HfZr4TiN6 (Pm)

The starting structure is that of ZrN (Fm-3m), with 1/6 of the Zr replaced by Hf and 1/6 of the Zr replaced by Ti in one ordered arrangement.

How was it computed?
The geometry is from PBEsol (VASP, 520 eV cutoff) under symmetry constraints. Values from the machine-learned potential MACE-MPA-0 follow a separate relaxation.

Computing times, on virtual CPUs of a shared server
Method | k-points | One run
PBEsol (VASP) | 6×10×4 | 2.7 min on 4 CPUs
r2SCAN (VASP) | 6×10×4 | 3.9 min on 8 CPUs
HSE06 (VASP) | 3×6×2 | 14 min on 16 CPUs
MACE-MPA-0 | n/a | under 1 s on 1 CPU
One run is the wall time to compute the 12-atom cell from scratch, at fixed geometry with those k-points, plus any analysis of its bands, orbitals and charges, which differs between methods.

The density of states is a broadened average over interpolated bands, and can be 20% or more from the value at the Fermi level itself.

Where are the atoms?
The crystal is monoclinic (Pm). Its primitive cell in JSON:
{"lattice_angstrom": [[5.5109, 0.0, 0.0044], [0.0, 3.1746, 0.0], [0.0062, 0.0, 7.7807]], "species": ["N", "N", "N", "N", "N", "N", "Ti", "Zr", "Zr", "Zr", "Zr", "Hf"], "fractional": [[0.012, 0.0, 0.9993], [0.6588, 0.0, 0.672], [0.3284, 0.0, 0.3289], [0.4882, 0.5, 0.9932], [0.174, 0.5, 0.676], [0.8383, 0.5, 0.331], [0.3347, 0.0, 0.832], [0.0009, 0.0, 0.504], [0.6651, 0.0, 0.1638], [0.8322, 0.5, 0.834], [0.4988, 0.5, 0.504], [0.1687, 0.5, 0.162]]}

What does the calculation predict?
Property | Method and value
Formation energy (eV/atom) | PBEsol gives −1.946, MACE-MPA-0 gives −1.742
Volume per atom (Å³) | PBEsol gives 11.34, MACE-MPA-0 gives 11.72
Bulk modulus (GPa) | MACE-MPA-0 gives 256
Density of states within 0.4 eV of E_F (states/eV per atom) | PBEsol gives 0.34

It has no band gap in PBEsol, and the states at the Fermi level are mainly Zr d and Ti d.

What is known of its stability?
At 0 K, MACE-MPA-0 finds no imaginary vibration in a supercell of 24 atoms.